Relaxed structures: La2MnPt4Si3

In La2MnPt4Si3, one Mn atom in 4 was replaced by Fe or Co. All runs used one cell of 40 atoms, in which the atoms and the lattice relaxed.

La2MnPt4Si3 (P-4m2), spin-polarized, not the ground state, relaxed in r2SCAN:
{"group": "P-4m2", "cell": {"a": 4.301, "c": 10.076}, "sites": [["La", "2g", 0, 0.5, 0.2478], ["Mn", "1a", 0, 0, 0], ["Pt", "1c", 0.5, 0.5, 0.5], ["Pt", "1d", 0, 0, 0.5], ["Pt", "2g", 0, 0.5, 0.8647], ["Si", "1b", 0.5, 0.5, 0], ["Si", "2g", 0, 0.5, 0.6255]]}

Fe substituting for Mn in La2MnPt4Si3 (P-4m2), 1 in 4, spin-polarized, not the ground state, relaxed in r2SCAN:
{"group": "I-4m2", "cell": {"a": 8.603, "c": 20.075}, "sites": [["Fe", "2a", 0, 0, 0], ["La", "8i", 0, 0.249, 0.123], ["La", "8i", 0, 0.252, 0.6239], ["Mn", "2b", 0, 0, 0.5], ["Mn", "4f", 0, 0.5, 0.5019], ["Pt", "2c", 0, 0.5, 0.25], ["Pt", "2d", 0, 0.5, 0.75], ["Pt", "4e", 0, 0, 0.2506], ["Pt", "8h", 0.25, 0.25, 0.75], ["Pt", "8i", 0, 0.2456, 0.9335], ["Pt", "8i", 0, 0.2508, 0.4328], ["Si", "8g", 0.2498, 0.2498, 0.5], ["Si", "8i", 0, 0.2497, 0.8133], ["Si", "8i", 0, 0.2501, 0.3128]]}

Fe substituting for Mn in La2MnPt4Si3 (P-4m2), 1 in 4, spin-polarized, not the ground state, relaxed in PBEsol:
{"group": "I-4m2", "cell": {"a": 8.517, "c": 19.89}, "sites": [["Fe", "2a", 0, 0, 0], ["La", "8i", 0, 0.2489, 0.1217], ["La", "8i", 0, 0.2509, 0.6225], ["Mn", "2b", 0, 0, 0.5], ["Mn", "4f", 0, 0.5, 0.5013], ["Pt", "2c", 0, 0.5, 0.25], ["Pt", "2d", 0, 0.5, 0.75], ["Pt", "4e", 0, 0, 0.2501], ["Pt", "8h", 0.2496, 0.2504, 0.25], ["Pt", "8i", 0, 0.2473, 0.9345], ["Pt", "8i", 0, 0.2506, 0.4339], ["Si", "8g", 0.2496, 0.2496, 0.5], ["Si", "8i", 0, 0.2501, 0.8141], ["Si", "8i", 0, 0.2501, 0.3139]]}

Co substituting for Mn in La2MnPt4Si3 (P-4m2), 1 in 4, spin-polarized, not the ground state, relaxed in r2SCAN:
{"group": "I-4m2", "cell": {"a": 8.596, "c": 20.082}, "sites": [["Co", "2a", 0, 0, 0], ["La", "8i", 0, 0.2479, 0.1225], ["La", "8i", 0, 0.252, 0.6238], ["Mn", "2b", 0, 0, 0.5], ["Mn", "4f", 0, 0.5, 0.5014], ["Pt", "2c", 0, 0.5, 0.25], ["Pt", "2d", 0, 0.5, 0.75], ["Pt", "4e", 0, 0, 0.25], ["Pt", "8h", 0.25, 0.25, 0.75], ["Pt", "8i", 0, 0.2462, 0.9343], ["Pt", "8i", 0, 0.2505, 0.4325], ["Si", "8g", 0.2489, 0.2489, 0.5], ["Si", "8i", 0, 0.2503, 0.3126], ["Si", "8i", 0, 0.2509, 0.8135]]}

Co substituting for Mn in La2MnPt4Si3 (P-4m2), 1 in 4, spin-polarized, not the ground state, relaxed in PBEsol:
{"group": "I-4m2", "cell": {"a": 8.502, "c": 19.925}, "sites": [["Co", "2a", 0, 0, 0], ["La", "8i", 0, 0.2477, 0.1213], ["La", "8i", 0, 0.2504, 0.6225], ["Mn", "2b", 0, 0, 0.5], ["Mn", "4f", 0, 0.5, 0.5015], ["Pt", "2c", 0, 0.5, 0.25], ["Pt", "2d", 0, 0.5, 0.75], ["Pt", "4e", 0, 0, 0.2495], ["Pt", "8h", 0.2499, 0.2501, 0.25], ["Pt", "8i", 0, 0.2475, 0.935], ["Pt", "8i", 0, 0.2507, 0.4339], ["Si", "8g", 0.2493, 0.2493, 0.5], ["Si", "8i", 0, 0.2501, 0.314], ["Si", "8i", 0, 0.2511, 0.8145]]}
